Relaxed structures: AuCuSn8

A uniaxial stress strained AuCuSn8 along [010]. Positive strain is tensile. Indices refer to the conventional cell of the ordered crystal (C222). The atoms and the rest of the lattice relaxed, so that the only stress is the imposed one.

AuCuSn8 (C222), -1% uniaxial strain along [010], relaxed in PBE (VASP) (doubtful: the k-mesh, or the interpolation on it, may be too coarse):
{"group": "C222", "cell": {"a": 6.676, "b": 11.605, "c": 6.55}, "sites": [["Au", "2c", 0, 0.5, 0.5], ["Cu", "2a", 0, 0, 0], ["Sn", "8l", 0.1581, 0.1276, 0.675], ["Sn", "8l", 0.1729, 0.3745, 0.1586]]}

AuCuSn8 (C222), -0.5% uniaxial strain along [010], relaxed in PBE (VASP) (doubtful: the k-mesh, or the interpolation on it, may be too coarse):
{"group": "C222", "cell": {"a": 6.666, "b": 11.663, "c": 6.541}, "sites": [["Au", "2c", 0, 0.5, 0.5], ["Cu", "2a", 0, 0, 0], ["Sn", "8l", 0.1588, 0.1277, 0.6753], ["Sn", "8l", 0.1735, 0.3743, 0.159]]}

AuCuSn8 (C222), +0.5% uniaxial strain along [010], relaxed in PBE (VASP) (doubtful: the k-mesh, or the interpolation on it, may be too coarse):
{"group": "C222", "cell": {"a": 6.636, "b": 11.781, "c": 6.524}, "sites": [["Au", "2c", 0, 0.5, 0.5], ["Cu", "2a", 0, 0, 0], ["Sn", "8l", 0.1599, 0.1282, 0.6763], ["Sn", "8l", 0.1744, 0.3737, 0.1606]]}

AuCuSn8 (C222), +1% uniaxial strain along [010], relaxed in PBE (VASP) (doubtful: the k-mesh, or the interpolation on it, may be too coarse):
{"group": "C222", "cell": {"a": 6.613, "b": 11.839, "c": 6.513}, "sites": [["Au", "2c", 0, 0.5, 0.5], ["Cu", "2a", 0, 0, 0], ["Sn", "8l", 0.1605, 0.1287, 0.6772], ["Sn", "8l", 0.1748, 0.3732, 0.1617]]}

AuCuSn8 (C222), +1% uniaxial strain along [010], other dimensions held, relaxed in PBE (VASP) (doubtful: the k-mesh, or the interpolation on it, may be too coarse):
{"group": "C222", "cell": {"a": 6.653, "b": 11.839, "c": 6.532}, "sites": [["Au", "2c", 0, 0.5, 0.5], ["Cu", "2a", 0, 0, 0], ["Sn", "8l", 0.1605, 0.128, 0.6764], ["Sn", "8l", 0.1748, 0.3738, 0.1608]]}
